Relaxed structures: CaLa2SbN

One point defect at a time was put into CaLa2SbN: N vacancy; La-on-Ca antisite. The perfect cell has 40 atoms. Its lattice was held, and the atoms relaxed.

CaLa2SbN (P4/mmm), relaxed in r2SCAN+SOC (our DFT code):
{"group": "P4/mmm", "cell": {"a": 5.065, "c": 4.912}, "sites": [["Ca", "1a", 0, 0, 0], ["La", "2e", 0, 0.5, 0.5], ["N", "1b", 0, 0, 0.5], ["Sb", "1c", 0.5, 0.5, 0]]}

CaLa2SbN (P4/mmm), relaxed in rev-vdW-DF2 (CP2K):
{"group": "P4/mmm", "cell": {"a": 5.101, "c": 4.902}, "sites": [["Ca", "1a", 0, 0, 0], ["La", "2e", 0, 0.5, 0.5], ["N", "1b", 0, 0, 0.5], ["Sb", "1c", 0.5, 0.5, 0]]}

A neutral N vacancy in CaLa2SbN (P4/mmm), 40-atom cell, relaxed in r2SCAN (our DFT code):
{"group": "I4/mmm", "cell": {"a": 10.13, "c": 19.65}, "sites": [["Ca", "4e", 0, 0, 0.1314], ["Ca", "4e", 0, 0, 0.3759], ["Ca", "8g", 0, 0.5, 0.1241], ["La", "8i", 0, 0.2511, 0], ["La", "8j", 0, 0.2499, 0.5], ["La", "16n", 0, 0.2508, 0.2518], ["N", "2b", 0, 0, 0.5], ["N", "4c", 0, 0.5, 0], ["N", "4d", 0, 0.5, 0.25], ["N", "4e", 0, 0, 0.2523], ["Sb", "16m", 0.2495, 0.2495, 0.1248]]}

A neutral N vacancy in CaLa2SbN (P4/mmm), 40-atom cell, relaxed in PBEsol (our DFT code):
{"group": "I4/mmm", "cell": {"a": 10.012, "c": 19.399}, "sites": [["Ca", "4e", 0, 0, 0.1305], ["Ca", "4e", 0, 0, 0.3755], ["Ca", "8g", 0, 0.5, 0.1245], ["La", "8i", 0, 0.2528, 0], ["La", "8j", 0, 0.2492, 0.5], ["La", "16n", 0, 0.2507, 0.2513], ["N", "2b", 0, 0, 0.5], ["N", "4c", 0, 0.5, 0], ["N", "4d", 0, 0.5, 0.25], ["N", "4e", 0, 0, 0.2514], ["Sb", "16m", 0.2497, 0.2497, 0.1247]]}

A neutral N vacancy in CaLa2SbN (P4/mmm), 40-atom cell, relaxed in r2SCAN+SOC (our DFT code):
{"group": "I4/mmm", "cell": {"a": 10.13, "c": 19.648}, "sites": [["Ca", "4e", 0, 0, 0.1313], ["Ca", "4e", 0, 0, 0.3759], ["Ca", "8g", 0, 0.5, 0.1242], ["La", "8i", 0, 0.2512, 0], ["La", "8j", 0, 0.2499, 0.5], ["La", "16n", 0, 0.2508, 0.2518], ["N", "2b", 0, 0, 0.5], ["N", "4c", 0, 0.5, 0], ["N", "4d", 0, 0.5, 0.25], ["N", "4e", 0, 0, 0.2523], ["Sb", "16m", 0.2495, 0.2495, 0.1248]]}

A neutral N vacancy in CaLa2SbN (P4/mmm), 40-atom cell, relaxed in rev-vdW-DF2 (CP2K):
{"group": "I4/mmm", "cell": {"a": 10.201, "c": 19.606}, "sites": [["Ca", "4e", 0, 0, 0.1298], ["Ca", "4e", 0, 0, 0.3754], ["Ca", "8g", 0, 0.5, 0.1246], ["La", "8i", 0, 0.2532, 0], ["La", "8j", 0, 0.2492, 0.5], ["La", "16n", 0, 0.2507, 0.2513], ["N", "2b", 0, 0, 0.5], ["N", "4c", 0, 0.5, 0], ["N", "4d", 0, 0.5, 0.25], ["N", "4e", 0, 0, 0.2512], ["Sb", "16m", 0.2499, 0.2499, 0.3752]]}

A neutral La-on-Ca antisite in CaLa2SbN (P4/mmm), 40-atom cell, relaxed in r2SCAN (our DFT code):
{"group": "I4/mmm", "cell": {"a": 10.13, "c": 19.65}, "sites": [["Ca", "2b", 0, 0, 0.5], ["Ca", "4c", 0, 0.5, 0], ["Ca", "4d", 0, 0.5, 0.25], ["Ca", "4e", 0, 0, 0.2518], ["La", "2a", 0, 0, 0], ["La", "16n", 0, 0.2471, 0.124], ["La", "16n", 0, 0.2514, 0.3752], ["N", "4e", 0, 0, 0.1341], ["N", "4e", 0, 0, 0.3764], ["N", "8g", 0, 0.5, 0.1245], ["Sb", "8f", 0.25, 0.25, 0.25], ["Sb", "8h", 0.2481, 0.2481, 0.5]]}

A neutral La-on-Ca antisite in CaLa2SbN (P4/mmm), 40-atom cell, relaxed in PBEsol (our DFT code):
{"group": "I4/mmm", "cell": {"a": 10.012, "c": 19.399}, "sites": [["Ca", "2b", 0, 0, 0.5], ["Ca", "4c", 0, 0.5, 0], ["Ca", "4d", 0, 0.5, 0.25], ["Ca", "4e", 0, 0, 0.2516], ["La", "2a", 0, 0, 0], ["La", "16n", 0, 0.2479, 0.1242], ["La", "16n", 0, 0.251, 0.3751], ["N", "4e", 0, 0, 0.1329], ["N", "4e", 0, 0, 0.3762], ["N", "8g", 0, 0.5, 0.1247], ["Sb", "8f", 0.25, 0.25, 0.25], ["Sb", "8h", 0.2487, 0.2487, 0.5]]}

A neutral La-on-Ca antisite in CaLa2SbN (P4/mmm), 40-atom cell, relaxed in r2SCAN+SOC (our DFT code):
{"group": "I4/mmm", "cell": {"a": 10.13, "c": 19.648}, "sites": [["Ca", "2b", 0, 0, 0.5], ["Ca", "4c", 0, 0.5, 0], ["Ca", "4d", 0, 0.5, 0.25], ["Ca", "4e", 0, 0, 0.2518], ["La", "2a", 0, 0, 0], ["La", "16n", 0, 0.2471, 0.124], ["La", "16n", 0, 0.2514, 0.3752], ["N", "4e", 0, 0, 0.1341], ["N", "4e", 0, 0, 0.3764], ["N", "8g", 0, 0.5, 0.1245], ["Sb", "8f", 0.25, 0.25, 0.25], ["Sb", "8h", 0.2482, 0.2482, 0.5]]}

A neutral La-on-Ca antisite in CaLa2SbN (P4/mmm), 40-atom cell, relaxed in rev-vdW-DF2 (CP2K):
{"group": "I4/mmm", "cell": {"a": 10.201, "c": 19.606}, "sites": [["Ca", "2b", 0, 0, 0.5], ["Ca", "4c", 0, 0.5, 0], ["Ca", "4d", 0, 0.5, 0.25], ["Ca", "4e", 0, 0, 0.252], ["La", "2a", 0, 0, 0], ["La", "16n", 0, 0.2482, 0.1247], ["La", "16n", 0, 0.2509, 0.3751], ["N", "4e", 0, 0, 0.1339], ["N", "4e", 0, 0, 0.3766], ["N", "8g", 0, 0.5, 0.1246], ["Sb", "8f", 0.25, 0.25, 0.25], ["Sb", "8h", 0.2485, 0.2485, 0.5]]}
